Monoclinic SnWSe4 from first principles

SnWSe4 was derived from SnMoSe4 (P2/m; itself made from SnSe2 by substitution) by replacing Mo by W.

Method
VASP relaxed the cell in rev-vdW-DF2, with PBE PAW potentials (Se, Sn_d, W_sv), a 450 eV cutoff, Gaussian smearing of 0.1 eV.

Computing times, on virtual CPUs of a shared server
Method | k-points | One run
rev-vdW-DF2 (VASP) | 6×10×5 | 2.5 min on 2 CPUs
rSCAN (VASP) | 6×10×5 | 7.8 min on 1 CPU
One run is the wall time to compute the 6-atom cell from scratch, at fixed geometry with those k-points, plus any analysis of its bands, orbitals and charges, which differs between methods.

A machine-learned potential finds that this structure, once disturbed, distorts and gains at least 31 meV per atom. The density of states is a broadened average over interpolated bands, and can be 20% or more from the value at the Fermi level itself.

Structure
Monoclinic, P2/m (No. 10), with a = 5.799 Å, b = 3.587 Å, c = 6.929 Å, β = 93.1°
Se 2n (0.742, 1/2, 0.146), 2m (0.269, 0, 0.296)
W 1a (0, 0, 0)
Sn 1f (0, 1/2, 1/2)

Properties
Formation energy (eV/atom): rev-vdW-DF2 gives −0.284
Volume per atom (Å³): rev-vdW-DF2 gives 23.99
Density of states at E_F (states/eV per atom): rev-vdW-DF2 gives 0.39

It has no band gap in rev-vdW-DF2, and the states at the Fermi level are mainly W d and Se p.